MoCo2Ni (I-4m2)

MoCo2Ni was derived from WCo2Ni (I-4m2) by replacing W by Mo.

The geometry is from r2SCAN (VASP, 500 eV cutoff) under symmetry constraints. Values from PBEsol (VASP) and the machine-learned potential SevenNet-l3i5 follow a separate relaxation.

Computing times, on virtual CPUs of a shared Intel Xeon server
Method | k-points | One run
r2SCAN (VASP) | 15×15×15 | not given
r2SCAN (GPAW) | 15×15×15 | 17 min on 8 CPUs
PBEsol (VASP) | 15×15×15 | not given
r2SCAN-L (VASP) | 15×15×15 | not given
SevenNet-l3i5 | n/a | under 1 s on 1 CPU
PBEsol+DMFT (w2dynamics) | 18×18×18 | not given
One run is the wall time to compute the 4-atom cell from scratch, at fixed geometry with those k-points, plus any analysis of its bands, orbitals and charges, which differs between methods. DMFT's k-points and times are for primitive cells, which can have fewer atoms, and one run covers its bands and all the iterations of its loop.

r2SCAN tends to overstate a metal's moments. The Fermi velocity is from interpolated bands, which at times puts it 10 to 20% too low. The density of states is a broadened average over interpolated bands, and can be 20% or more from the value at the Fermi level itself. Bulk MoCo2Ni was computed with parallel spins. At its relaxed geometry under PBEsol, the lower of two antiparallel starts ends within 15 meV per magnetic atom, so the true order is left open. That test may not hold for r2SCAN, which finds much larger moments.

The crystal is tetragonal (I-4m2). Its primitive cell in JSON:
{"lattice_angstrom": [[-1.7975, 1.7975, 3.6223], [1.7975, -1.7975, 3.6223], [1.7975, 1.7975, -3.6223]], "species": ["Co", "Co", "Ni", "Mo"], "fractional": [[0.5, 0.5, 0.0], [0.25, 0.75, 0.5], [0.75, 0.25, 0.5], [0.0, 0.0, 0.0]]}

Property | r2SCAN | PBEsol | SevenNet-l3i5
Formation energy (eV/atom) | 0.073 | −0.033 | −0.116
Spin moment per atom (μB) | 0.64 | 0.30 | n/a
Volume per atom (Å³) | 11.70 | 11.28 | 11.78
Bulk modulus (GPa) | n/a | n/a | 274
Density of states at E_F (states/eV per atom) | 0.68 | 1.18 | n/a
Mean Fermi velocity (10⁵ m/s) | 2.9 | 2.0 | n/a

It has no band gap in r2SCAN, and the states at the Fermi level are mainly Co d and Mo d. Dynamical mean-field theory (PBEsol+DMFT in w2dynamics; U = 7.3 eV and J = 0.88 eV on Co d; U = 3.2 eV and J = 0.53 eV on Mo d; U = 8.5 eV and J = 0.93 eV on Ni d) describes the paramagnet at 600 K. Such results depend on U and J. The paramagnet is a Fermi liquid. It has a mass enhancement of 1.7 and no large unscreened d moment.

At 0 K, SevenNet-l3i5 finds no imaginary vibration in a supercell of 32 atoms. In r2SCAN it is unstable against its elements.